Crystal record: Ca2Ir2Pb (Immm)

Ca2Ir2Pb was modelled from Ca2Ir2Ga (Immm) by replacing Ga by Al, then replacing Al by Pb.

Method
Structure relaxed by r2SCAN in the program VASP. Relaxed separately: PBEsol (VASP) and the machine-learned potential PET-OMAD-S.

Computing times, on virtual CPUs of a shared Intel Xeon server
Method | k-points | One run
r2SCAN (VASP) | 11×11×11 | not given
r2SCAN (GPAW) | 11×11×11 | 5.2 min on 8 CPUs
PBEsol (VASP) | 11×11×11 | not given
SCAN (VASP) | 11×11×11 | not given
OFR2 (VASP) | 11×11×11 | not given
PET-OMAD-S | n/a | under 1 s on 1 CPU
One run is the wall time to compute the 5-atom cell from scratch, at fixed geometry with those k-points, plus any analysis of its bands, orbitals and charges, which differs between methods.

The density of states is a broadened average over interpolated bands, and can be 20% or more from the value at the Fermi level itself.

Properties
Formation energy (eV/atom): r2SCAN gives −0.465, PBEsol gives −0.335, PET-OMAD-S gives −0.334
Volume per atom (Å³): r2SCAN gives 22.92, PBEsol gives 22.34, PET-OMAD-S gives 22.38
Bulk modulus (GPa): PET-OMAD-S gives 81
Density of states at E_F (states/eV per atom): r2SCAN gives 0.46, PBEsol gives 0.53

It has no band gap in r2SCAN, and the states at the Fermi level are mainly Ir d.

Stability
At 0 K, PET-OMAD-S finds no imaginary vibration in a supercell of 40 atoms.

Structure
data_Ca2Ir2Pb
_symmetry_space_group_name_H-M 'Immm'
_symmetry_Int_Tables_number 71
_cell_length_a 4.314
_cell_length_b 5.934
_cell_length_c 8.954
_cell_angle_alpha 90
_cell_angle_beta 90
_cell_angle_gamma 90
loop_
_atom_site_label
_atom_site_fract_x
_atom_site_fract_y
_atom_site_fract_z
Ca1 0 0 0.296
Pb1 0.5 0 0
Ir1 0 0.2936 0